Relaxed structures: Mg3Cd2Zn2O7

In Mg3Cd2Zn2O7, one Zn atom in 6 (site 1 of 2) was replaced by Al, Ni or Ag. All runs used one cell of 42 atoms, in which the atoms and the lattice relaxed.

Al substituting for Zn (site 1 of 2) in Mg3Cd2Zn2O7 (Cm), 1 in 6, relaxed in r2SCAN:
42
Lattice="-5.4761 -4.9327 -0.007 -5.4761 4.9327 -0.007 0.9829 0 -10.0228" pbc="T T T"
O -4.963 -3.29 -9.181
O -4.962 0 -9.205
O -4.963 3.29 -9.181
Mg -1.421 -1.652 -8.783
Mg -6.891 0 -8.787
Mg -1.421 1.652 -8.783
O -7.317 -1.637 -7.787
O -1.805 0 -7.782
O -7.317 1.637 -7.787
Cd -3.978 -3.306 -7.223
Cd -3.958 0 -7.247
Cd -3.978 3.306 -7.223
O -4.423 -1.649 -5.879
O -4.423 1.649 -5.879
Cd -6.599 -1.631 -5.709
O -9.812 0 -5.717
Cd -1.11 0 -5.702
Cd -6.599 1.631 -5.709
O -1.654 -1.653 -4.371
O -1.654 1.653 -4.371
O -7.297 0 -4.326
Zn -3.595 -1.64 -4.132
Al -9.062 0 -4.117
Zn -3.595 1.64 -4.132
O -4.023 -3.447 -3.179
O -4.023 3.447 -3.179
O -4.091 0 -3.111
Zn -6.024 -3.307 -2.775
Zn -6.037 0 -2.769
Zn -6.024 3.307 -2.775
O -6.471 -1.661 -1.776
O -6.471 1.661 -1.776
O -1.012 0 -1.744
Mg -8.432 -1.637 -1.467
Mg -2.976 0 -1.459
Mg -8.432 1.637 -1.467
O -3.449 -1.657 -0.469
O -8.916 0 -0.463
O -3.449 1.657 -0.469
Mg -5.4 -1.649 -0.111
Mg -10.874 0 -0.11
Mg -5.4 1.649 -0.111

Al substituting for Zn (site 1 of 2) in Mg3Cd2Zn2O7 (Cm), 1 in 6, relaxed in PBEsol:
42
Lattice="-5.4808 -4.9381 -0.0091 -5.4808 4.9381 -0.0091 0.9799 0 -9.9918" pbc="T T T"
O -4.97 0 -9.169
O -4.972 -3.295 -9.145
O -4.972 3.295 -9.145
Mg -1.429 -1.652 -8.742
Mg -6.903 0 -8.749
Mg -1.429 1.652 -8.742
O -7.336 -1.64 -7.751
O -7.336 1.64 -7.751
O -1.821 0 -7.741
Cd -3.985 -3.304 -7.201
Cd -3.968 0 -7.221
Cd -3.985 3.304 -7.201
O -4.441 -1.65 -5.869
O -4.441 1.65 -5.869
Cd -6.608 -1.633 -5.69
O -9.834 0 -5.727
Cd -1.113 0 -5.681
Cd -6.608 1.633 -5.69
O -1.658 -1.655 -4.363
O -1.658 1.655 -4.363
O -7.301 0 -4.321
Zn -3.6 -1.641 -4.129
Al -9.076 0 -4.122
Zn -3.6 1.641 -4.129
O -4.031 -3.444 -3.181
O -4.031 3.444 -3.181
O -4.098 0 -3.116
Zn -6.026 -3.311 -2.773
Zn -6.039 0 -2.764
Zn -6.026 3.311 -2.773
O -6.468 -1.663 -1.779
O -6.468 1.663 -1.779
O -1.005 0 -1.745
Mg -8.434 -1.641 -1.472
Mg -2.974 0 -1.463
Mg -8.434 1.641 -1.472
O -3.446 -1.658 -0.467
O -8.918 0 -0.466
O -3.446 1.658 -0.467
Mg -5.399 -1.651 -0.107
Mg -10.876 0 -0.109
Mg -5.399 1.651 -0.107

Ni substituting for Zn (site 1 of 2) in Mg3Cd2Zn2O7 (Cm), 1 in 6, spin-polarized, relaxed in r2SCAN:
42
Lattice="-5.4732 -4.9434 -0.0059 -5.4732 4.9434 -0.0059 0.9844 0 -10.0356" pbc="T T T"
O -4.955 -3.292 -9.217
O -4.948 0 -9.198
O -4.955 3.292 -9.217
Mg -1.407 -1.646 -8.79
Mg -6.877 0 -8.781
Mg -1.407 1.646 -8.79
O -7.263 -1.653 -7.774
O -1.805 0 -7.777
O -7.263 1.653 -7.774
Cd -3.947 -3.276 -7.287
Cd -3.951 0 -7.254
Cd -3.947 3.276 -7.287
O -9.844 0 -5.966
O -4.394 -1.652 -5.899
O -4.394 1.652 -5.899
Cd -6.582 -1.638 -5.684
Cd -1.084 0 -5.702
Cd -6.582 1.638 -5.684
O -1.65 -1.641 -4.387
O -7.184 0 -4.375
O -1.65 1.641 -4.387
Zn -3.601 -1.657 -4.108
Ni -9.126 0 -4.137
Zn -3.601 1.657 -4.108
O -4.069 -3.309 -3.092
O -4.089 0 -3.115
O -4.069 3.309 -3.092
Zn -6.029 -3.298 -2.764
Zn -6.047 0 -2.774
Zn -6.029 3.298 -2.764
O -6.496 -1.648 -1.765
O -1.031 0 -1.756
O -6.496 1.648 -1.765
Mg -8.449 -1.638 -1.453
Mg -2.987 0 -1.458
Mg -8.449 1.638 -1.453
O -3.448 -1.649 -0.437
O -8.919 0 -0.424
O -3.448 1.649 -0.437
Mg -5.402 -1.644 -0.127
Mg -10.877 0 -0.132
Mg -5.402 1.644 -0.127

Ni substituting for Zn (site 1 of 2) in Mg3Cd2Zn2O7 (Cm), 1 in 6, spin-polarized, relaxed in PBEsol:
42
Lattice="-5.4754 -4.9411 -0.0037 -5.4754 4.9411 -0.0037 0.9888 0 -10.0132" pbc="T T T"
O -4.958 -3.291 -9.185
O -4.95 0 -9.169
O -4.958 3.291 -9.185
Mg -1.411 -1.645 -8.757
Mg -1.411 1.645 -8.757
Mg -6.883 0 -8.747
O -7.289 -1.652 -7.748
O -1.807 0 -7.738
O -7.289 1.652 -7.748
Cd -3.96 -3.294 -7.254
Cd -3.96 3.294 -7.254
Cd -3.946 0 -7.231
O -4.412 -1.653 -5.893
O -9.817 0 -5.883
O -4.412 1.653 -5.893
Cd -6.589 -1.639 -5.681
Cd -1.055 0 -5.681
Cd -6.589 1.639 -5.681
O -1.653 -1.643 -4.383
O -7.205 0 -4.365
O -1.653 1.643 -4.383
Zn -3.602 -1.653 -4.12
Ni -9.097 0 -4.074
Zn -3.602 1.653 -4.12
O -4.068 -3.322 -3.105
O -4.094 0 -3.127
O -4.068 3.322 -3.105
Zn -6.03 -3.3 -2.765
Zn -6.043 0 -2.77
Zn -6.03 3.3 -2.765
O -6.484 -1.649 -1.771
O -1.02 0 -1.761
O -6.484 1.649 -1.771
Mg -8.441 -1.637 -1.453
Mg -2.982 0 -1.466
Mg -8.441 1.637 -1.453
O -3.443 -1.648 -0.443
O -8.916 0 -0.427
O -3.443 1.648 -0.443
Mg -5.398 -1.645 -0.116
Mg -10.875 0 -0.119
Mg -5.398 1.645 -0.116

Ag substituting for Zn (site 1 of 2) in Mg3Cd2Zn2O7 (Cm), 1 in 6, spin-polarized, relaxed in r2SCAN:
42
Lattice="-5.4851 -4.9934 -0.0008 -5.4851 4.9934 -0.0008 0.9958 0 -10.0652" pbc="T T T"
O -4.96 -3.322 -9.272
O -4.96 3.322 -9.272
O -4.955 0 -9.223
Mg -1.389 -1.646 -8.8
Mg -6.882 0 -8.802
Mg -1.389 1.646 -8.8
O -7.241 -1.675 -7.807
O -1.788 0 -7.776
O -7.241 1.675 -7.807
Cd -3.917 -3.271 -7.358
Cd -3.917 3.271 -7.358
Cd -3.94 0 -7.288
O -9.898 0 -6.171
O -4.359 -1.667 -5.934
O -4.359 1.667 -5.934
Cd -6.542 -1.721 -5.731
Cd -1.056 0 -5.694
Cd -6.542 1.721 -5.731
O -7.007 0 -4.462
O -1.649 -1.659 -4.405
O -1.649 1.659 -4.405
Zn -3.606 -1.635 -4.117
Ag -9.1 0 -4.12
Zn -3.606 1.635 -4.117
O -4.106 0 -3.101
O -4.147 -3.132 -2.984
O -4.147 3.132 -2.984
Zn -6.081 -3.305 -2.744
Zn -6.049 0 -2.736
Zn -6.081 3.305 -2.744
O -6.563 -1.64 -1.751
O -1.053 0 -1.779
O -6.563 1.64 -1.751
Mg -8.507 -1.682 -1.394
Mg -3.01 0 -1.435
Mg -8.507 1.682 -1.394
O -3.466 -1.64 -0.389
O -8.962 0 -0.406
O -3.466 1.64 -0.389
Mg -5.43 -1.652 -0.128
Mg -10.922 0 -0.136
Mg -5.43 1.652 -0.128

Ag substituting for Zn (site 1 of 2) in Mg3Cd2Zn2O7 (Cm), 1 in 6, spin-polarized, relaxed in PBEsol:
42
Lattice="-5.5009 -4.9832 0.0019 -5.5009 4.9832 0.0019 1.0037 0 -10.0334" pbc="T T T"
O -4.973 -3.315 -9.228
O -4.966 0 -9.181
O -4.973 3.315 -9.228
Mg -1.392 -1.644 -8.758
Mg -6.898 0 -8.758
Mg -1.392 1.644 -8.758
O -7.275 -1.671 -7.766
O -7.275 1.671 -7.766
O -1.802 0 -7.736
Cd -3.924 -3.279 -7.322
Cd -3.944 0 -7.257
Cd -3.924 3.279 -7.322
O -9.934 0 -6.122
O -4.376 -1.67 -5.922
O -4.376 1.67 -5.922
Cd -6.557 -1.706 -5.707
Cd -1.049 0 -5.669
Cd -6.557 1.706 -5.707
O -7.002 0 -4.456
O -1.663 -1.657 -4.394
O -1.663 1.657 -4.394
Zn -3.616 -1.634 -4.12
Ag -9.136 0 -4.067
Zn -3.616 1.634 -4.12
O -4.105 0 -3.107
O -4.17 -3.133 -2.991
O -4.17 3.133 -2.991
Zn -6.106 -3.298 -2.737
Zn -6.06 0 -2.746
Zn -6.106 3.298 -2.737
O -1.046 0 -1.777
O -6.57 -1.635 -1.749
O -6.57 1.635 -1.749
Mg -8.52 -1.672 -1.398
Mg -3.008 0 -1.436
Mg -8.52 1.672 -1.398
O -3.469 -1.64 -0.393
O -8.983 0 -0.402
O -3.469 1.64 -0.393
Mg -5.436 -1.649 -0.119
Mg -10.945 0 -0.122
Mg -5.436 1.649 -0.119
